Relaxed structures: TaNbS

In TaNbS, every S atom was replaced by O, Se or Te. Each began in the structure of TaNbS, and the atoms and the lattice relaxed within its symmetry.

TaNbS (P4mm), relaxed in r2SCAN+D3(BJ) (our DFT code):
{"group": "P4mm", "cell": {"a": 3.316, "c": 9.179}, "sites": [["Nb", "1a", 0, 0, 0.0854], ["Nb", "1a", 0, 0, 0.7257], ["S", "1a", 0, 0, 0.3754], ["S", "1b", 0.5, 0.5, 0.6265], ["Ta", "1b", 0.5, 0.5, 0.2704], ["Ta", "1b", 0.5, 0.5, 0.9166]]}

TaNbS (P4mm), relaxed in rVV10 (our DFT code):
{"group": "P4mm", "cell": {"a": 3.361, "c": 9.509}, "sites": [["Nb", "1a", 0, 0, 0.0825], ["Nb", "1a", 0, 0, 0.735], ["S", "1a", 0, 0, 0.3687], ["S", "1b", 0.5, 0.5, 0.6334], ["Ta", "1b", 0.5, 0.5, 0.2609], ["Ta", "1b", 0.5, 0.5, 0.9196]]}

TaNbS (P4mm), relaxed in vdW-DF3-opt1 (Quantum ESPRESSO):
{"group": "P4mm", "cell": {"a": 3.318, "c": 9.154}, "sites": [["Nb", "1a", 0, 0, 0.0845], ["Nb", "1a", 0, 0, 0.7266], ["S", "1a", 0, 0, 0.3767], ["S", "1b", 0.5, 0.5, 0.6249], ["Ta", "1b", 0.5, 0.5, 0.2697], ["Ta", "1b", 0.5, 0.5, 0.9176]]}

TaNbS (P4mm), relaxed in HSE06+D3(BJ) (our DFT code):
{"group": "P4mm", "cell": {"a": 3.273, "c": 8.837}, "sites": [["Nb", "1a", 0, 0, 0.0895], ["Nb", "1a", 0, 0, 0.7144], ["S", "1a", 0, 0, 0.3877], ["S", "1b", 0.5, 0.5, 0.6134], ["Ta", "1b", 0.5, 0.5, 0.2823], ["Ta", "1b", 0.5, 0.5, 0.9128]]}

TaNbS (P4mm), relaxed in vdW-DF-cx (SIESTA):
{"group": "P4mm", "cell": {"a": 3.317, "c": 9.104}, "sites": [["Nb", "1a", 0, 0, 0.0853], ["Nb", "1a", 0, 0, 0.7245], ["S", "1a", 0, 0, 0.3806], ["S", "1b", 0.5, 0.5, 0.621], ["Ta", "1b", 0.5, 0.5, 0.2717], ["Ta", "1b", 0.5, 0.5, 0.9169]]}

TaNbO (P4mm), relaxed in rVV10 (our DFT code):
{"group": "P4mm", "cell": {"a": 3.197, "c": 8.162}, "sites": [["Nb", "1a", 0, 0, 0.1028], ["Nb", "1a", 0, 0, 0.6727], ["O", "1a", 0, 0, 0.3896], ["O", "1b", 0.5, 0.5, 0.613], ["Ta", "1b", 0.5, 0.5, 0.3243], ["Ta", "1b", 0.5, 0.5, 0.8976]]}

TaNbO (P4mm), relaxed in vdW-DF3-opt1 (Quantum ESPRESSO):
{"group": "P4mm", "cell": {"a": 3.149, "c": 8.021}, "sites": [["Nb", "1a", 0, 0, 0.1029], ["Nb", "1a", 0, 0, 0.6711], ["O", "1a", 0, 0, 0.3869], ["O", "1b", 0.5, 0.5, 0.6149], ["Ta", "1b", 0.5, 0.5, 0.3266], ["Ta", "1b", 0.5, 0.5, 0.8976]]}

TaNbO (P4mm), relaxed in HSE06+D3(BJ) (our DFT code):
{"group": "P4mm", "cell": {"a": 3.108, "c": 7.942}, "sites": [["Nb", "1a", 0, 0, 0.1047], ["Nb", "1a", 0, 0, 0.6691], ["O", "1a", 0, 0, 0.386], ["O", "1b", 0.5, 0.5, 0.6157], ["Ta", "1b", 0.5, 0.5, 0.3292], ["Ta", "1b", 0.5, 0.5, 0.8953]]}

TaNbSe (P4mm), relaxed in rVV10 (our DFT code):
{"group": "P4mm", "cell": {"a": 3.421, "c": 10.138}, "sites": [["Nb", "1a", 0, 0, 0.0764], ["Nb", "1a", 0, 0, 0.7597], ["Se", "1a", 0, 0, 0.3612], ["Se", "1b", 0.5, 0.5, 0.6407], ["Ta", "1b", 0.5, 0.5, 0.2363], ["Ta", "1b", 0.5, 0.5, 0.9257]]}

TaNbSe (P4mm), relaxed in vdW-DF3-opt1 (Quantum ESPRESSO):
{"group": "P4mm", "cell": {"a": 3.371, "c": 9.836}, "sites": [["Nb", "1a", 0, 0, 0.0771], ["Nb", "1a", 0, 0, 0.7549], ["Se", "1a", 0, 0, 0.3647], ["Se", "1b", 0.5, 0.5, 0.6371], ["Ta", "1b", 0.5, 0.5, 0.2412], ["Ta", "1b", 0.5, 0.5, 0.925]]}

TaNbSe (P4mm), relaxed in HSE06+D3(BJ) (our DFT code):
{"group": "P4mm", "cell": {"a": 3.33, "c": 9.338}, "sites": [["Nb", "1a", 0, 0, 0.0825], ["Nb", "1a", 0, 0, 0.7387], ["Se", "1a", 0, 0, 0.3807], ["Se", "1b", 0.5, 0.5, 0.6215], ["Ta", "1b", 0.5, 0.5, 0.2569], ["Ta", "1b", 0.5, 0.5, 0.9198]]}

TaNbTe (P4mm), relaxed in rVV10 (our DFT code):
{"group": "P4mm", "cell": {"a": 3.499, "c": 10.992}, "sites": [["Nb", "1a", 0, 0, 0.0714], ["Nb", "1a", 0, 0, 0.7866], ["Ta", "1b", 0.5, 0.5, 0.2105], ["Ta", "1b", 0.5, 0.5, 0.9309], ["Te", "1a", 0, 0, 0.3529], ["Te", "1b", 0.5, 0.5, 0.6478]]}

TaNbTe (P4mm), relaxed in vdW-DF3-opt1 (Quantum ESPRESSO):
{"group": "P4mm", "cell": {"a": 3.455, "c": 10.736}, "sites": [["Nb", "1a", 0, 0, 0.0716], ["Nb", "1a", 0, 0, 0.7843], ["Ta", "1b", 0.5, 0.5, 0.2126], ["Ta", "1b", 0.5, 0.5, 0.9306], ["Te", "1a", 0, 0, 0.3549], ["Te", "1b", 0.5, 0.5, 0.6461]]}

TaNbTe (P4mm), relaxed in HSE06+D3(BJ) (our DFT code):
{"group": "P4mm", "cell": {"a": 3.418, "c": 10.124}, "sites": [["Nb", "1a", 0, 0, 0.0749], ["Nb", "1a", 0, 0, 0.7712], ["Ta", "1b", 0.5, 0.5, 0.2252], ["Ta", "1b", 0.5, 0.5, 0.927], ["Te", "1a", 0, 0, 0.3681], ["Te", "1b", 0.5, 0.5, 0.6335]]}

TaNbTe (P4mm), relaxed in vdW-DF-cx (SIESTA):
{"group": "P4mm", "cell": {"a": 3.452, "c": 10.802}, "sites": [["Nb", "1a", 0, 0, 0.0714], ["Nb", "1a", 0, 0, 0.7864], ["Ta", "1b", 0.5, 0.5, 0.2105], ["Ta", "1b", 0.5, 0.5, 0.9311], ["Te", "1a", 0, 0, 0.3571], ["Te", "1b", 0.5, 0.5, 0.6436]]}

TaNbSe (P4mm), held on the lattice of TaNbS, relaxed in r2SCAN+D3(BJ) (our DFT code):
{"group": "P4mm", "cell": {"a": 3.316, "c": 9.179}, "sites": [["Nb", "1a", 0, 0, 0.0824], ["Nb", "1a", 0, 0, 0.7372], ["Se", "1a", 0, 0, 0.3834], ["Se", "1b", 0.5, 0.5, 0.6181], ["Ta", "1b", 0.5, 0.5, 0.2592], ["Ta", "1b", 0.5, 0.5, 0.9197]]}

TaNbSe (P4mm), held on the lattice of TaNbS, relaxed in rVV10 (our DFT code):
{"group": "P4mm", "cell": {"a": 3.361, "c": 9.509}, "sites": [["Nb", "1a", 0, 0, 0.0805], ["Nb", "1a", 0, 0, 0.7447], ["Se", "1a", 0, 0, 0.3793], ["Se", "1b", 0.5, 0.5, 0.6224], ["Ta", "1b", 0.5, 0.5, 0.2516], ["Ta", "1b", 0.5, 0.5, 0.9215]]}

TaNbSe (P4mm), held on the lattice of TaNbS, relaxed in vdW-DF3-opt1 (Quantum ESPRESSO):
{"group": "P4mm", "cell": {"a": 3.318, "c": 9.153}, "sites": [["Nb", "1a", 0, 0, 0.0819], ["Nb", "1a", 0, 0, 0.7372], ["Se", "1a", 0, 0, 0.3849], ["Se", "1b", 0.5, 0.5, 0.6167], ["Ta", "1b", 0.5, 0.5, 0.2591], ["Ta", "1b", 0.5, 0.5, 0.9202]]}

TaNbSe (P4mm), held on the lattice of TaNbS, relaxed in HSE06+D3(BJ) (our DFT code):
{"group": "P4mm", "cell": {"a": 3.273, "c": 8.838}, "sites": [["Nb", "1a", 0, 0, 0.0858], ["Nb", "1a", 0, 0, 0.7265], ["Se", "1a", 0, 0, 0.3954], ["Se", "1b", 0.5, 0.5, 0.606], ["Ta", "1b", 0.5, 0.5, 0.2699], ["Ta", "1b", 0.5, 0.5, 0.9163]]}
